Relaxed structures: SiO2

In SiO2, every Si atom was replaced by C or Ge. Each began in the structure of SiO2, and the atoms and the lattice relaxed within its symmetry.

SiO2 (I-42d), relaxed in rev-vdW-DF2 (CP2K):
{"group": "I-42d", "cell": {"a": 4.856, "c": 7.324}, "sites": [["O", "8d", 0.121, 0.25, 0.125], ["Si", "4a", 0, 0, 0]]}

CO2 (I-42d), relaxed in PBEsol (VASP):
{"group": "I-42d", "cell": {"a": 3.927, "c": 5.945}, "sites": [["C", "4a", 0, 0, 0], ["O", "8d", 0.1673, 0.25, 0.125]]}

CO2 (I-42d), relaxed in LDA (Quantum ESPRESSO):
{"group": "I-42d", "cell": {"a": 3.871, "c": 5.908}, "sites": [["C", "4a", 0, 0, 0], ["O", "8d", 0.1702, 0.25, 0.125]]}

CO2 (I-42d), relaxed in rev-vdW-DF2 (CP2K):
{"group": "I-42d", "cell": {"a": 3.93, "c": 6.003}, "sites": [["C", "4a", 0, 0, 0], ["O", "8d", 0.1738, 0.25, 0.125]]}

GeO2 (I-42d), relaxed in rev-vdW-DF2 (CP2K):
{"group": "I-42d", "cell": {"a": 5.049, "c": 7.53}, "sites": [["Ge", "4a", 0, 0, 0], ["O", "8d", 0.1626, 0.25, 0.125]]}
